Tetragonal SrAuCdGe2 from first principles

This crystal was derived from BaAuAgGe2 (I-4m2) by replacing Ag by Cd, then replacing Ba by Sr.

How was it computed?
The geometry is from r2SCAN (VASP, 520 eV cutoff) under symmetry constraints. Single-point runs followed with RPA@r2SCAN (VASP). Values from PBEsol (VASP) and the machine-learned potential MACE-MPA-0 follow a separate relaxation.

Computing times, on virtual CPUs of a shared Intel Xeon server
Method | k-points | One run
r2SCAN (VASP) | 9×9×9 | not given
r2SCAN (GPAW) | 9×9×9 | 4.2 min on 4 CPUs
PBEsol (VASP) | 9×9×9 | not given
LAK (VASP) | 9×9×9 | not given
TM (VASP) | 9×9×9 | not given
RPA@r2SCAN (VASP) | n/a | not given
MACE-MPA-0 | n/a | under 1 s on 1 CPU
One run is the wall time to compute the 5-atom cell from scratch, at fixed geometry with those k-points, plus any analysis of its bands, orbitals and charges, which differs between methods. The RPA's time for a cell covers about twenty starts of its program, on the primitive cell and several k-meshes, which count as one run.

The RPA's numerical error is about 5 meV per atom in a crystal with a clear gap and 15 in one without, or at times three times that, so it doesn't resolve smaller differences. The density of states is a broadened average over interpolated bands, and can be 20% or more from the value at the Fermi level itself.

What does the calculation predict?
Property | Method and value
Formation energy (eV/atom) | r2SCAN gives −0.461, PBEsol gives −0.448, RPA@r2SCAN gives −0.393, MACE-MPA-0 gives −0.417
Volume per atom (Å³) | r2SCAN gives 22.32, PBEsol gives 21.75, MACE-MPA-0 gives 22.79
Bulk modulus (GPa) | MACE-MPA-0 gives 59
Density of states at E_F (states/eV per atom) | r2SCAN gives 0.22, PBEsol gives 0.23

It has no band gap in r2SCAN.

What is known of its stability?
At 0 K, MACE-MPA-0 finds no imaginary vibration in a supercell of 40 atoms.

Where are the atoms?
The crystal is tetragonal (I-4m2). Its primitive cell in extended XYZ format, in Å:
5
Lattice="0 -4.4794 0 -4.4794 0 0 2.2397 -2.2397 -5.562" pbc="T T T"
Ge -2.24 -2.24 -1.242
Ge 0 -4.479 -4.32
Cd 0 -2.24 -2.781
Sr 0 0 0
Au -2.24 -4.479 -2.781